Trigonal H2AsPZrO6 from first principles

H2AsPZrO6 was modelled from H2P2ZrO6 (P-3) by replacing 50% of the P by As in an ordered pattern.

Structure relaxed by r2SCAN+D3(BJ) in our DFT code. Relaxed separately: the hybrid HSE06+D3 (VASP) and rVV10 (VASP).

Computing times, on virtual CPUs of a shared AMD EPYC server
Method | k-points | One run
r2SCAN+D3(BJ) (our DFT code) | 6×6×5 | 48 s on 1 CPU
r2SCAN+D3(BJ) (VASP) | 6×6×5 | not given
rVV10 (VASP) | 6×6×5 | not given
r2SCAN (GPAW) | 6×6×5 | not given
HSE06+D3 (VASP) | 3×3×3 | not given
HISS (our DFT code) | 3×3×3 | 49 s on 1 CPU
One run is the wall time to compute the 11-atom cell from scratch, at fixed geometry with those k-points, plus any analysis of its bands, orbitals and charges, which differs between methods. Semilocal runs correct the energies, forces and stresses of HSE06+D3 (VASP) for a coarse k-mesh, and a single run's time leaves them out.

The formation energy's elemental references include orthorhombic P. HSE06+D3 (VASP): In tests on layered crystals, this functional mostly had a layer's own lattice within 1%, but put the layers 2 to 3% too far apart. The HSE06+D3 k-mesh is coarse, which can put its gap about 0.05 eV off.

The crystal is trigonal (P3). Its primitive cell in POSCAR format:
H2AsPZrO6
1.0
5.3934 0 0
-2.6967 4.6708 0
0 0 5.5739
H O As P Zr
2 6 1 1 1
Direct
0.3333 0.6667 0.4265
0.6667 0.3333 0.5464
0.0838 0.3435 0.7913
0.8861 0.6373 0.2192
0.6565 0.7403 0.7913
0.3627 0.2488 0.2192
0.2597 0.9162 0.7913
0.7512 0.1139 0.2192
0.3333 0.6667 0.6935
0.6667 0.3333 0.2968
0 0 0.0053

Property | r2SCAN+D3(BJ) | HSE06+D3 | rVV10
Band gap (eV) | 5.37 | 6.66 | 4.43
Formation energy (eV/atom) | −2.005 | n/a | −1.926
Volume per atom (Å³) | 12.77 | 13.19 | 12.89
Bulk modulus (GPa) | n/a | n/a | 31
Harmonic-mean electron mass (m_e) | 2.100 | n/a | 2.185

In r2SCAN+D3(BJ) the gap is indirect; the valence edge is mainly O p; the conduction edge is mainly Zr d.

At 0 K, r2SCAN+D3(BJ) finds no imaginary vibration at the zone centre. Its r2SCAN+D3(BJ) energy of mixing from H2P2ZrO6 and H2As2ZrO6 in the P-3 structure is +3 meV/atom.